Crystal record: Ag5Pd5Sn2 (Pmm2)

Ag5Pd5Sn2 was modelled from Pd5Sn (Cmmm) by making a 1 + 1 superlattice of Pd and Ag (100) planes, then rearranging the Ag and Pd atoms into a pattern of space group Pmm2.

r2SCAN: meta-GGA DFT (VASP), gave the structure
PBEsol: plane-wave DFT (VASP), relaxed for itself
MACE-MPA-0: machine-learned potential, relaxed for itself

Computing times, on virtual CPUs of a shared Intel Xeon server
Method | k-points | One run
r2SCAN (VASP) | 8×8×3 | not given
r2SCAN (GPAW) | 8×8×3 | 8.5 min on 8 CPUs
PBEsol (VASP) | 8×8×3 | not given
MACE-MPA-0 | n/a | under 1 s on 1 CPU
One run is the wall time to compute the 12-atom cell from scratch, at fixed geometry with those k-points, plus any analysis of its bands, orbitals and charges, which differs between methods.

The density of states is a broadened average over interpolated bands, and can be 20% or more from the value at the Fermi level itself.

Formation energy (eV/atom): r2SCAN gives −0.205, PBEsol gives −0.233, MACE-MPA-0 gives −0.217
Volume per atom (Å³): r2SCAN gives 16.85, PBEsol gives 16.31, MACE-MPA-0 gives 17.36
Bulk modulus (GPa): MACE-MPA-0 gives 100
Density of states within 0.4 eV of E_F (states/eV per atom): r2SCAN gives 0.34, PBEsol gives 0.36

It has no band gap in r2SCAN.

At 0 K, MACE-MPA-0 finds no imaginary vibration in a supercell of 48 atoms.

The crystal is orthorhombic (Pmm2). Its primitive cell in POSCAR format:
Ag5Pd5Sn2
1.0
-4.1345 0 0
0 0 -4.1242
0 -11.8574 0
Ag Pd Sn
5 5 2
Direct
0 0 0.9966
0 0 0.3293
0 0 0.6774
0.5 0 0.1658
0.5 0.5 0.3307
0 0.5 0.5017
0 0.5 0.8352
0 0.5 0.1568
0.5 0.5 0.6692
0.5 0 0.8357
0.5 0 0.5134
0.5 0.5 0.9881